Relaxed structures: Ta4N5

A uniaxial stress strained Ta4N5 along [100]. Positive strain is tensile. The atoms and the rest of the lattice relaxed, so that the only stress is the imposed one.

Ta4N5 (I4/m), -1.5% uniaxial strain along [100], relaxed in r2SCAN (VASP):
{"group": "C2/m", "cell": {"a": 9.638, "b": 4.282, "c": 6.772, "beta": 134.27}, "sites": [["N", "2a", 0, 0, 0], ["N", "4i", 0.0908, 0.5, 0.3973], ["N", "4i", 0.1912, 0, 0.783], ["Ta", "4i", 0.1056, 0, 0.3891], ["Ta", "4i", 0.2166, 0.5, 0.8219]]}

Ta4N5 (I4/m), -1.5% uniaxial strain along [100], relaxed in PBEsol (VASP):
{"group": "C2/m", "cell": {"a": 9.57, "b": 4.268, "c": 6.728, "beta": 134.24}, "sites": [["N", "2a", 0, 0, 0], ["N", "4i", 0.0911, 0.5, 0.3951], ["N", "4i", 0.1942, 0, 0.786], ["Ta", "4i", 0.1048, 0, 0.3897], ["Ta", "4i", 0.2151, 0.5, 0.8199]]}

Ta4N5 (I4/m), -3% uniaxial strain along [100], relaxed in r2SCAN (VASP):
{"group": "C2/m", "cell": {"a": 9.55, "b": 4.292, "c": 6.669, "beta": 133.48}, "sites": [["N", "2a", 0, 0, 0], ["N", "4i", 0.0901, 0.5, 0.3942], ["N", "4i", 0.1912, 0, 0.7832], ["Ta", "4i", 0.1056, 0, 0.3896], ["Ta", "4i", 0.2156, 0.5, 0.821]]}

Ta4N5 (I4/m), -3% uniaxial strain along [100], relaxed in PBEsol (VASP):
{"group": "C2/m", "cell": {"a": 9.477, "b": 4.277, "c": 6.626, "beta": 133.41}, "sites": [["N", "2a", 0, 0, 0], ["N", "4i", 0.0906, 0.5, 0.3923], ["N", "4i", 0.1946, 0, 0.7864], ["Ta", "4i", 0.1045, 0, 0.3901], ["Ta", "4i", 0.2141, 0.5, 0.8192]]}

Ta4N5 (I4/m), -4.5% uniaxial strain along [100], relaxed in r2SCAN (VASP):
{"group": "C2/m", "cell": {"a": 9.458, "b": 4.302, "c": 6.566, "beta": 132.62}, "sites": [["N", "2a", 0, 0, 0], ["N", "4i", 0.0894, 0.5, 0.3911], ["N", "4i", 0.1912, 0, 0.7835], ["Ta", "4i", 0.1055, 0, 0.3898], ["Ta", "4i", 0.214, 0.5, 0.8198]]}

Ta4N5 (I4/m), -4.5% uniaxial strain along [100], relaxed in PBEsol (VASP):
{"group": "C2/m", "cell": {"a": 9.38, "b": 4.286, "c": 6.523, "beta": 132.51}, "sites": [["N", "2a", 0, 0, 0], ["N", "4i", 0.0902, 0.5, 0.3898], ["N", "4i", 0.1952, 0, 0.7872], ["Ta", "4i", 0.1041, 0, 0.3903], ["Ta", "4i", 0.2128, 0.5, 0.8183]]}

Ta4N5 (I4/m), -4.5% uniaxial strain along [100], other dimensions held, relaxed in r2SCAN (VASP):
{"group": "C2/m", "cell": {"a": 9.507, "b": 4.272, "c": 6.566, "beta": 133.68}, "sites": [["N", "2a", 0, 0, 0], ["N", "4i", 0.088, 0.5, 0.788], ["N", "4i", 0.1922, 0, 0.5993], ["Ta", "4i", 0.1066, 0, 0.8213], ["Ta", "4i", 0.215, 0.5, 0.611]]}

Ta4N5 (I4/m), -4.5% uniaxial strain along [100], other dimensions held, relaxed in PBEsol (VASP):
{"group": "C2/m", "cell": {"a": 9.445, "b": 4.259, "c": 6.523, "beta": 133.68}, "sites": [["N", "2a", 0, 0, 0], ["N", "4i", 0.0886, 0.5, 0.7916], ["N", "4i", 0.1955, 0, 0.6026], ["Ta", "4i", 0.1053, 0, 0.8186], ["Ta", "4i", 0.2131, 0.5, 0.6096]]}
